Relaxed structures: NbOI3

In NbOI3, a fraction x of the Nb atoms was replaced by Ta. Every composition used one cell of 10 atoms with 2 of these sites, and the atoms and the lattice relaxed.

NbOI3 (C2/m), relaxed in r2SCAN+D3(BJ) (our DFT code):
{"group": "C2/m", "cell": {"a": 14.727, "b": 3.862, "c": 12.723, "beta": 119.96}, "sites": [["I", "4i", 0.1044, 0, 0.9552], ["I", "4i", 0.1074, 0, 0.3955], ["I", "4i", 0.1695, 0.5, 0.7105], ["Nb", "4i", 0.1229, 0, 0.1957], ["O", "4i", 0.1166, 0.5, 0.1861]]}

NbOI3 (C2/m), relaxed in rVV10 (our DFT code):
{"group": "C2/m", "cell": {"a": 14.549, "b": 3.9, "c": 12.652, "beta": 119.4}, "sites": [["I", "4i", 0.1077, 0, 0.9538], ["I", "4i", 0.1092, 0, 0.4021], ["I", "4i", 0.1642, 0.5, 0.708], ["Nb", "4i", 0.1237, 0, 0.1974], ["O", "4i", 0.1176, 0.5, 0.1882]]}

NbOI3 (C2/m), relaxed in vdW-DF3-opt2 (Quantum ESPRESSO):
{"group": "C2/m", "cell": {"a": 14.523, "b": 3.874, "c": 12.598, "beta": 119.74}, "sites": [["I", "4i", 0.106, 0, 0.9543], ["I", "4i", 0.1095, 0, 0.4002], ["I", "4i", 0.1659, 0.5, 0.7096], ["Nb", "4i", 0.1233, 0, 0.1966], ["O", "4i", 0.1174, 0.5, 0.1875]]}

NbOI3 (C2/m), relaxed in HSE06+D3(BJ) (our DFT code):
{"group": "C2/m", "cell": {"a": 14.219, "b": 3.825, "c": 12.354, "beta": 119.47}, "sites": [["I", "4i", 0.1079, 0, 0.9539], ["I", "4i", 0.109, 0, 0.4017], ["I", "4i", 0.1643, 0.5, 0.7085], ["Nb", "4i", 0.1236, 0, 0.1969], ["O", "4i", 0.1163, 0.5, 0.1861]]}

TaNbO2I6 (Cm), relaxed in rVV10 (our DFT code):
{"group": "Cm", "cell": {"a": 14.569, "b": 3.902, "c": 12.659, "beta": 119.48}, "sites": [["I", "2a", 0.1072, 0, 0.9531], ["I", "2a", 0.1082, 0, 0.4005], ["I", "2a", 0.1649, 0.5, 0.7068], ["I", "2a", 0.3358, 0, 0.2923], ["I", "2a", 0.3904, 0.5, 0.5991], ["I", "2a", 0.3919, 0.5, 0.0455], ["Nb", "2a", 0.1239, 0, 0.197], ["O", "2a", 0.1177, 0.5, 0.1874], ["O", "2a", 0.3835, 0, 0.8143], ["Ta", "2a", 0.3766, 0.5, 0.8039]]}

TaNbO2I6 (Cm), relaxed in vdW-DF3-opt2 (Quantum ESPRESSO):
{"group": "Cm", "cell": {"a": 14.543, "b": 3.877, "c": 12.606, "beta": 119.82}, "sites": [["I", "2a", 0.1057, 0, 0.9537], ["I", "2a", 0.1086, 0, 0.3985], ["I", "2a", 0.1664, 0.5, 0.7081], ["I", "2a", 0.3342, 0, 0.2909], ["I", "2a", 0.3899, 0.5, 0.601], ["I", "2a", 0.3936, 0.5, 0.0452], ["Nb", "2a", 0.1237, 0, 0.1961], ["O", "2a", 0.1175, 0.5, 0.1867], ["O", "2a", 0.3837, 0, 0.815], ["Ta", "2a", 0.3769, 0.5, 0.8048]]}

TaNbO2I6 (Cm), relaxed in HSE06+D3(BJ) (our DFT code):
{"group": "Cm", "cell": {"a": 14.241, "b": 3.83, "c": 12.37, "beta": 119.52}, "sites": [["I", "2a", 0.1082, 0, 0.9542], ["I", "2a", 0.1097, 0, 0.4011], ["I", "2a", 0.1645, 0.5, 0.7081], ["I", "2a", 0.3354, 0, 0.2932], ["I", "2a", 0.3921, 0.5, 0.0464], ["I", "2a", 0.3922, 0.5, 0.6001], ["Nb", "2a", 0.3763, 0.5, 0.8034], ["O", "2a", 0.115, 0.5, 0.1834], ["O", "2a", 0.3836, 0, 0.8145], ["Ta", "2a", 0.123, 0, 0.1956]]}

TaOI3 (C2/m), relaxed in rVV10 (our DFT code):
{"group": "C2/m", "cell": {"a": 14.581, "b": 3.903, "c": 12.666, "beta": 119.5}, "sites": [["I", "4i", 0.1076, 0, 0.954], ["I", "4i", 0.1085, 0, 0.3995], ["I", "4i", 0.1652, 0.5, 0.7068], ["O", "4i", 0.1163, 0.5, 0.1852], ["Ta", "4i", 0.1234, 0, 0.1959]]}

TaOI3 (C2/m), relaxed in HSE06+D3(BJ) (our DFT code):
{"group": "C2/m", "cell": {"a": 14.254, "b": 3.836, "c": 12.383, "beta": 119.48}, "sites": [["I", "4i", 0.1082, 0, 0.9539], ["I", "4i", 0.1084, 0, 0.3995], ["I", "4i", 0.1651, 0.5, 0.7071], ["O", "4i", 0.1148, 0.5, 0.183], ["Ta", "4i", 0.123, 0, 0.1953]]}
